Relaxed structures: HfZrS4

Biaxial strain was applied to a sheet of HfZrS4 in its plane. Positive strain is tensile. Only the atoms relaxed in the strained cells.

A sheet of HfZrS4, relaxed in LDA (Quantum ESPRESSO):
12
Lattice="3.5929 0 0 0 12.4348 0 0 0 15.9299" pbc="T T F"
S 1.796 1.016 6.521
S 0 4.151 6.519
S 1.796 7.274 6.53
S 0 10.357 6.532
Zr 1.796 3.103 7.958
Zr 0 6.224 7.972
Hf 1.796 9.333 7.971
Hf 0 12.429 7.959
S 0 2.053 9.4
S 1.796 5.176 9.411
S 0 8.312 9.409
S 1.796 11.405 9.398

A sheet of HfZrS4, -2% biaxial strain in its plane, relaxed in LDA (Quantum ESPRESSO):
12
Lattice="3.5211 0 0 0 12.1862 0 0 0 15.9299" pbc="T T F"
S 1.761 0.996 6.487
S 0 4.069 6.484
S 1.761 7.128 6.497
S 0 10.149 6.499
Zr 1.761 3.042 7.958
Zr 0 6.099 7.972
Hf 1.761 9.146 7.972
Hf 0 12.181 7.958
S 0 2.013 9.433
S 1.761 5.072 9.446
S 0 8.145 9.443
S 1.761 11.178 9.431

A sheet of HfZrS4, -1% biaxial strain in its plane, relaxed in LDA (Quantum ESPRESSO):
12
Lattice="3.557 0 0 0 12.3106 0 0 0 15.9299" pbc="T T F"
S 1.779 1.006 6.504
S 0 4.11 6.501
S 1.779 7.201 6.513
S 0 10.253 6.515
Zr 1.779 3.073 7.958
Zr 0 6.162 7.972
Hf 1.779 9.239 7.971
Hf 0 12.305 7.959
S 0 2.033 9.417
S 1.779 5.124 9.429
S 0 8.229 9.426
S 1.779 11.292 9.415

A sheet of HfZrS4, +1% biaxial strain in its plane, relaxed in LDA (Quantum ESPRESSO):
12
Lattice="3.6289 0 0 0 12.5593 0 0 0 15.9299" pbc="T T F"
S 1.814 1.025 6.538
S 0 4.193 6.536
S 1.814 7.348 6.548
S 0 10.461 6.549
Zr 1.814 3.134 7.958
Zr 0 6.287 7.972
Hf 1.814 9.427 7.971
Hf 0 12.553 7.959
S 0 2.073 9.382
S 1.814 5.228 9.393
S 0 8.396 9.392
S 1.814 11.519 9.381

A sheet of HfZrS4, +2% biaxial strain in its plane, relaxed in LDA (Quantum ESPRESSO):
12
Lattice="3.6648 0 0 0 12.6836 0 0 0 15.9299" pbc="T T F"
S 1.832 1.035 6.555
S 0 4.234 6.554
S 1.832 7.421 6.566
S 0 10.565 6.566
Zr 1.832 3.165 7.958
Zr 0 6.349 7.972
Hf 1.832 9.52 7.972
Hf 0 12.678 7.958
S 0 2.094 9.364
S 1.832 5.28 9.376
S 0 8.479 9.375
S 1.832 11.633 9.364
